Relaxed structures: Ti3Rh2Pd

Films of Ti3Rh2Pd with (110) faces were cut to different thicknesses. Each has the bulk's composition, and bare surfaces. The in-plane lattice was held at the bulk's, and all atoms relaxed.

The (110) surface of Ti3Rh2Pd (P4/mmm), 4.1 Å film, relaxed in r2SCAN:
12
Lattice="10.4458 0 0 0 4.1508 0 0 0 15.0465" pbc="T T F"
Ti 0 2.075 6.414
Ti 3.257 2.075 6.497
Ti 7.188 2.075 6.497
Rh 1.637 0 6.615
Rh 8.809 0 6.615
Pd 5.223 0 6.693
Rh 1.637 2.075 8.432
Pd 5.223 2.075 8.353
Rh 8.809 2.075 8.432
Ti 3.257 0 8.549
Ti 7.188 0 8.549
Ti 0 0 8.632

The (110) surface of Ti3Rh2Pd (P4/mmm), 4.1 Å film, relaxed in PBEsol:
12
Lattice="10.5113 0 0 0 4.0931 0 0 0 15.0465" pbc="T T F"
Ti 0 2.047 6.424
Ti 3.283 2.047 6.514
Ti 7.228 2.047 6.514
Rh 1.637 0 6.616
Rh 8.874 0 6.616
Pd 5.256 0 6.695
Rh 1.637 2.047 8.431
Pd 5.256 2.047 8.351
Rh 8.874 2.047 8.431
Ti 3.283 0 8.532
Ti 7.228 0 8.532
Ti 0 0 8.623

The (110) surface of Ti3Rh2Pd (P4/mmm), 6.1 Å film, relaxed in r2SCAN:
18
Lattice="10.4458 0 0 0 4.1508 0 0 0 17.0931" pbc="T T F"
Ti 0 2.075 6.214
Ti 3.131 2.075 6.479
Ti 7.315 2.075 6.479
Rh 1.609 0 6.568
Rh 8.837 0 6.568
Pd 5.223 0 6.697
Ti 0 0 8.547
Ti 3.384 0 8.547
Ti 7.062 0 8.547
Rh 1.575 2.075 8.547
Pd 5.223 2.075 8.547
Rh 8.871 2.075 8.547
Pd 5.223 0 10.396
Rh 1.609 0 10.525
Rh 8.837 0 10.525
Ti 3.131 2.075 10.614
Ti 7.315 2.075 10.614
Ti 0 2.075 10.879

The (110) surface of Ti3Rh2Pd (P4/mmm), 6.1 Å film, relaxed in PBEsol:
18
Lattice="10.5113 0 0 0 4.0931 0 0 0 17.0931" pbc="T T F"
Ti 0 2.047 6.249
Ti 3.154 2.047 6.536
Ti 7.357 2.047 6.536
Rh 1.609 0 6.578
Rh 8.902 0 6.578
Pd 5.256 0 6.707
Ti 0 0 8.547
Ti 3.41 0 8.547
Ti 7.101 0 8.547
Rh 1.564 2.047 8.547
Pd 5.256 2.047 8.547
Rh 8.947 2.047 8.547
Pd 5.256 0 10.386
Rh 1.609 0 10.516
Rh 8.902 0 10.516
Ti 3.154 2.047 10.558
Ti 7.357 2.047 10.558
Ti 0 2.047 10.844
